Relaxed structures: Ti2CoPd

Films of Ti2CoPd with (110) faces were cut to different thicknesses. Each has the bulk's composition, and bare surfaces. Indices refer to the conventional cell of the ordered crystal (P4/mmm). The in-plane lattice was held at the bulk's, and all atoms relaxed.

Ti2CoPd (P4/mmm), spin-polarized, relaxed in PBEsol:
{"group": "P4/mmm", "cell": {"a": 2.795, "c": 7.064}, "sites": [["Co", "1c", 0.5, 0.5, 0], ["Pd", "1d", 0.5, 0.5, 0.5], ["Ti", "2g", 0, 0, 0.2252]]}

Ti2CoPd (P4/mmm), spin-polarized, relaxed in r2SCAN+rVV10:
{"group": "P4/mmm", "cell": {"a": 2.876, "c": 6.888}, "sites": [["Co", "1c", 0.5, 0.5, 0], ["Pd", "1d", 0.5, 0.5, 0.5], ["Ti", "2g", 0, 0, 0.2268]]}

The (110) surface of Ti2CoPd (P4/mmm), 4.0 Å film, spin-polarized, relaxed in r2SCAN (doubtful):
8
Lattice="6.8807 0 0 0 4.0946 0 0 0 14.9763" pbc="T T F"
Ti 1.515 2.047 6.455
Ti 5.365 2.047 6.455
Pd 3.44 0 6.6
Co 0 0 6.699
Co 0 2.047 8.277
Pd 3.44 2.047 8.376
Ti 1.515 0 8.522
Ti 5.365 0 8.522

The (110) surface of Ti2CoPd (P4/mmm), 4.0 Å film, spin-polarized, relaxed in PBEsol:
8
Lattice="7.0637 0 0 0 3.9525 0 0 0 14.9763" pbc="T T F"
Ti 1.522 1.976 6.441
Ti 5.542 1.976 6.441
Pd 3.532 0 6.619
Co 0 0 6.724
Co 0 1.976 8.252
Pd 3.532 1.976 8.358
Ti 1.522 0 8.535
Ti 5.542 0 8.535

The (110) surface of Ti2CoPd (P4/mmm), 4.0 Å film, spin-polarized, relaxed in r2SCAN+rVV10 (doubtful):
8
Lattice="6.8812 0 0 0 4.0697 0 0 0 14.9763" pbc="T T F"
Ti 1.515 2.035 6.444
Ti 5.366 2.035 6.444
Pd 3.441 0 6.604
Co 0 0 6.707
Co 0 2.035 8.269
Pd 3.441 2.035 8.372
Ti 1.515 0 8.532
Ti 5.366 0 8.532

The (110) surface of Ti2CoPd (P4/mmm), 5.9 Å film, spin-polarized, relaxed in r2SCAN (doubtful):
12
Lattice="6.8807 0 0 0 4.0946 0 0 0 16.9526" pbc="T T F"
Ti 1.475 2.047 6.383
Ti 5.406 2.047 6.383
Co 0 0 6.606
Pd 3.44 0 6.557
Ti 1.608 0 8.476
Ti 5.273 0 8.476
Co 0 2.047 8.476
Pd 3.44 2.047 8.476
Co 0 0 10.346
Pd 3.44 0 10.396
Ti 1.475 2.047 10.57
Ti 5.406 2.047 10.57

The (110) surface of Ti2CoPd (P4/mmm), 5.9 Å film, spin-polarized, relaxed in PBEsol:
12
Lattice="7.0637 0 0 0 3.9525 0 0 0 16.9526" pbc="T T F"
Ti 1.438 1.976 6.42
Ti 5.625 1.976 6.42
Pd 3.532 0 6.592
Co 0 0 6.677
Ti 1.657 0 8.476
Ti 5.407 0 8.476
Co 0 1.976 8.476
Pd 3.532 1.976 8.476
Co 0 0 10.276
Pd 3.532 0 10.36
Ti 1.438 1.976 10.532
Ti 5.625 1.976 10.532

The (110) surface of Ti2CoPd (P4/mmm), 5.9 Å film, spin-polarized, relaxed in r2SCAN+rVV10 (doubtful):
12
Lattice="6.8812 0 0 0 4.0697 0 0 0 16.9526" pbc="T T F"
Ti 1.474 2.035 6.377
Ti 5.407 2.035 6.377
Co 0 0 6.613
Pd 3.441 0 6.562
Ti 1.608 0 8.476
Ti 5.273 0 8.476
Co 0 2.035 8.476
Pd 3.441 2.035 8.476
Co 0 0 10.339
Pd 3.441 0 10.39
Ti 1.474 2.035 10.575
Ti 5.407 2.035 10.575

The (110) surface of Ti2CoPd (P4/mmm), 7.9 Å film, spin-polarized, relaxed in r2SCAN (doubtful):
16
Lattice="6.8807 0 0 0 4.0946 0 0 0 18.9288" pbc="T T F"
Ti 1.482 2.047 6.319
Ti 5.398 2.047 6.319
Pd 3.44 0 6.539
Co 0 0 6.558
Ti 1.583 0 8.406
Ti 5.298 0 8.406
Co 0 2.047 8.392
Pd 3.44 2.047 8.449
Co 0 0 10.537
Pd 3.44 0 10.48
Ti 1.583 2.047 10.523
Ti 5.298 2.047 10.523
Co 0 2.047 12.371
Pd 3.44 2.047 12.389
Ti 1.482 0 12.61
Ti 5.398 0 12.61

The (110) surface of Ti2CoPd (P4/mmm), 7.9 Å film, spin-polarized, relaxed in PBEsol:
16
Lattice="7.0637 0 0 0 3.9525 0 0 0 18.9288" pbc="T T F"
Ti 1.451 1.976 6.411
Ti 5.613 1.976 6.411
Pd 3.532 0 6.608
Co 0 0 6.667
Ti 1.611 0 8.458
Ti 5.453 0 8.458
Co 0 1.976 8.457
Pd 3.532 1.976 8.466
Co 0 0 10.472
Pd 3.532 0 10.462
Ti 1.611 1.976 10.471
Ti 5.453 1.976 10.471
Co 0 1.976 12.262
Pd 3.532 1.976 12.321
Ti 1.451 0 12.518
Ti 5.613 0 12.518

The (110) surface of Ti2CoPd (P4/mmm), 7.9 Å film, spin-polarized, relaxed in r2SCAN+rVV10 (doubtful):
16
Lattice="6.8812 0 0 0 4.0697 0 0 0 18.9288" pbc="T T F"
Ti 1.483 2.035 6.317
Ti 5.398 2.035 6.317
Pd 3.441 0 6.548
Co 0 0 6.568
Ti 1.582 0 8.41
Ti 5.299 0 8.41
Co 0 2.035 8.397
Pd 3.441 2.035 8.454
Co 0 0 10.531
Pd 3.441 0 10.475
Ti 1.582 2.035 10.519
Ti 5.299 2.035 10.519
Co 0 2.035 12.361
Pd 3.441 2.035 12.38
Ti 1.483 0 12.612
Ti 5.398 0 12.612

The (110) surface of Ti2CoPd (P4/mmm), 9.9 Å film, spin-polarized, relaxed in r2SCAN (doubtful):
20
Lattice="6.8807 0 0 0 4.0946 0 0 0 20.9051" pbc="T T F"
Ti 1.487 2.047 6.29
Ti 5.394 2.047 6.29
Co 0 0 6.506
Pd 3.44 0 6.509
Ti 1.581 0 8.358
Ti 5.3 0 8.358
Co 0 2.047 8.352
Pd 3.44 2.047 8.447
Co 0 0 10.453
Pd 3.44 0 10.453
Ti 1.556 2.047 10.453
Ti 5.325 2.047 10.453
Ti 1.581 0 12.547
Ti 5.3 0 12.547
Pd 3.44 2.047 12.458
Co 0 2.047 12.553
Co 0 0 14.399
Pd 3.44 0 14.396
Ti 1.487 2.047 14.615
Ti 5.394 2.047 14.615

The (110) surface of Ti2CoPd (P4/mmm), 9.9 Å film, spin-polarized, relaxed in PBEsol:
20
Lattice="7.0637 0 0 0 3.9525 0 0 0 20.9051" pbc="T T F"
Ti 1.452 1.976 6.422
Ti 5.612 1.976 6.422
Pd 3.532 0 6.602
Co 0 0 6.677
Ti 1.617 0 8.462
Ti 5.446 0 8.462
Co 0 1.976 8.463
Pd 3.532 1.976 8.46
Co 0 0 10.453
Pd 3.532 0 10.453
Ti 1.593 1.976 10.453
Ti 5.471 1.976 10.453
Ti 1.617 0 12.443
Ti 5.446 0 12.443
Co 0 1.976 12.442
Pd 3.532 1.976 12.445
Co 0 0 14.228
Pd 3.532 0 14.303
Ti 1.452 1.976 14.483
Ti 5.612 1.976 14.483

The (110) surface of Ti2CoPd (P4/mmm), 9.9 Å film, spin-polarized, relaxed in r2SCAN+rVV10 (doubtful):
20
Lattice="6.8812 0 0 0 4.0697 0 0 0 20.9051" pbc="T T F"
Ti 1.487 2.035 6.294
Ti 5.395 2.035 6.294
Co 0 0 6.523
Pd 3.441 0 6.525
Ti 1.58 0 8.368
Ti 5.301 0 8.368
Co 0 2.035 8.362
Pd 3.441 2.035 8.456
Co 0 0 10.453
Pd 3.441 0 10.453
Ti 1.555 2.035 10.453
Ti 5.326 2.035 10.453
Pd 3.441 2.035 12.449
Ti 1.58 0 12.537
Ti 5.301 0 12.537
Co 0 2.035 12.543
Co 0 0 14.383
Pd 3.441 0 14.38
Ti 1.487 2.035 14.612
Ti 5.395 2.035 14.612
